Relaxed structures: Ti3SnO

In Ti3SnO, every Sn atom was replaced by Si, Ge, Pt or Pb. Each began in the structure of Ti3SnO, and the atoms and the lattice relaxed within its symmetry.

Ti3SnO (Pm-3m), spin-polarized, unstable to distortion according to a learned potential, relaxed in AM05 (VASP):
{"group": "Pm-3m", "cell": {"a": 4.16}, "sites": [["O", "1b", 0.5, 0.5, 0.5], ["Sn", "1a", 0, 0, 0], ["Ti", "3c", 0, 0.5, 0.5]]}

Ti3SnO (Pm-3m), spin-polarized, unstable to distortion according to a learned potential, relaxed in r2SCAN (VASP) (doubtful):
{"group": "Pm-3m", "cell": {"a": 4.213}, "sites": [["O", "1b", 0.5, 0.5, 0.5], ["Sn", "1a", 0, 0, 0], ["Ti", "3c", 0, 0.5, 0.5]]}

Ti3SnO (Pm-3m), spin-polarized, unstable to distortion according to a learned potential, relaxed in MS-B86bl (VASP) (doubtful):
{"group": "Pm-3m", "cell": {"a": 4.216}, "sites": [["O", "1b", 0.5, 0.5, 0.5], ["Sn", "1a", 0, 0, 0], ["Ti", "3c", 0, 0.5, 0.5]]}

Ti3SiO (Pm-3m), unstable to distortion according to a learned potential, relaxed in AM05 (VASP):
{"group": "Pm-3m", "cell": {"a": 4.025}, "sites": [["O", "1b", 0.5, 0.5, 0.5], ["Si", "1a", 0, 0, 0], ["Ti", "3c", 0, 0.5, 0.5]]}

Ti3SiO (Pm-3m), unstable to distortion according to a learned potential, relaxed in r2SCAN (VASP):
{"group": "Pm-3m", "cell": {"a": 4.057}, "sites": [["O", "1b", 0.5, 0.5, 0.5], ["Si", "1a", 0, 0, 0], ["Ti", "3c", 0, 0.5, 0.5]]}

Ti3SiO (Pm-3m), unstable to distortion according to a learned potential, relaxed in MS-B86bl (VASP):
{"group": "Pm-3m", "cell": {"a": 4.071}, "sites": [["O", "1b", 0.5, 0.5, 0.5], ["Si", "1a", 0, 0, 0], ["Ti", "3c", 0, 0.5, 0.5]]}

Ti3GeO (Pm-3m), spin-polarized, unstable to distortion according to a learned potential, relaxed in AM05 (VASP):
{"group": "Pm-3m", "cell": {"a": 4.055}, "sites": [["Ge", "1a", 0, 0, 0], ["O", "1b", 0.5, 0.5, 0.5], ["Ti", "3c", 0, 0.5, 0.5]]}

Ti3GeO (Pm-3m), spin-polarized, unstable to distortion according to a learned potential, relaxed in r2SCAN (VASP) (doubtful):
{"group": "Pm-3m", "cell": {"a": 4.101}, "sites": [["Ge", "1a", 0, 0, 0], ["O", "1b", 0.5, 0.5, 0.5], ["Ti", "3c", 0, 0.5, 0.5]]}

Ti3GeO (Pm-3m), spin-polarized, unstable to distortion according to a learned potential, relaxed in MS-B86bl (VASP) (doubtful):
{"group": "Pm-3m", "cell": {"a": 4.117}, "sites": [["Ge", "1a", 0, 0, 0], ["O", "1b", 0.5, 0.5, 0.5], ["Ti", "3c", 0, 0.5, 0.5]]}

Ti3PtO (Pm-3m), spin-polarized, unstable to distortion according to a learned potential, relaxed in AM05 (VASP) (doubtful):
{"group": "Pm-3m", "cell": {"a": 4.044}, "sites": [["O", "1b", 0.5, 0.5, 0.5], ["Pt", "1a", 0, 0, 0], ["Ti", "3c", 0, 0.5, 0.5]]}

Ti3PtO (Pm-3m), spin-polarized, unstable to distortion according to a learned potential, relaxed in r2SCAN (VASP):
{"group": "Pm-3m", "cell": {"a": 4.078}, "sites": [["O", "1b", 0.5, 0.5, 0.5], ["Pt", "1a", 0, 0, 0], ["Ti", "3c", 0, 0.5, 0.5]]}

Ti3PtO (Pm-3m), spin-polarized, unstable to distortion according to a learned potential, relaxed in MS-B86bl (VASP):
{"group": "Pm-3m", "cell": {"a": 4.084}, "sites": [["O", "1b", 0.5, 0.5, 0.5], ["Pt", "1a", 0, 0, 0], ["Ti", "3c", 0, 0.5, 0.5]]}

Ti3PbO (Pm-3m), spin-polarized, relaxed in AM05 (VASP):
{"group": "Pm-3m", "cell": {"a": 4.194}, "sites": [["O", "1b", 0.5, 0.5, 0.5], ["Pb", "1a", 0, 0, 0], ["Ti", "3c", 0, 0.5, 0.5]]}

Ti3PbO (Pm-3m), spin-polarized, relaxed in r2SCAN (VASP) (doubtful):
{"group": "Pm-3m", "cell": {"a": 4.261}, "sites": [["O", "1b", 0.5, 0.5, 0.5], ["Pb", "1a", 0, 0, 0], ["Ti", "3c", 0, 0.5, 0.5]]}

Ti3PbO (Pm-3m), spin-polarized, relaxed in MS-B86bl (VASP) (doubtful):
{"group": "Pm-3m", "cell": {"a": 4.266}, "sites": [["O", "1b", 0.5, 0.5, 0.5], ["Pb", "1a", 0, 0, 0], ["Ti", "3c", 0, 0.5, 0.5]]}

Ti3PbO (Pm-3m), held on the lattice of Ti3SnO, spin-polarized, relaxed in PBEsol (our DFT code):
{"group": "Pm-3m", "cell": {"a": 4.157}, "sites": [["O", "1b", 0.5, 0.5, 0.5], ["Pb", "1a", 0, 0, 0], ["Ti", "3c", 0, 0.5, 0.5]]}

Ti3PbO (Pm-3m), held on the lattice of Ti3SnO, spin-polarized, relaxed in AM05 (VASP):
{"group": "Pm-3m", "cell": {"a": 4.16}, "sites": [["O", "1b", 0.5, 0.5, 0.5], ["Pb", "1a", 0, 0, 0], ["Ti", "3c", 0, 0.5, 0.5]]}

Ti3PbO (Pm-3m), held on the lattice of Ti3SnO, spin-polarized, relaxed in r2SCAN (VASP) (doubtful):
{"group": "Pm-3m", "cell": {"a": 4.213}, "sites": [["O", "1b", 0.5, 0.5, 0.5], ["Pb", "1a", 0, 0, 0], ["Ti", "3c", 0, 0.5, 0.5]]}

Ti3PbO (Pm-3m), held on the lattice of Ti3SnO, spin-polarized, relaxed in MS-B86bl (VASP) (doubtful):
{"group": "Pm-3m", "cell": {"a": 4.216}, "sites": [["O", "1b", 0.5, 0.5, 0.5], ["Pb", "1a", 0, 0, 0], ["Ti", "3c", 0, 0.5, 0.5]]}
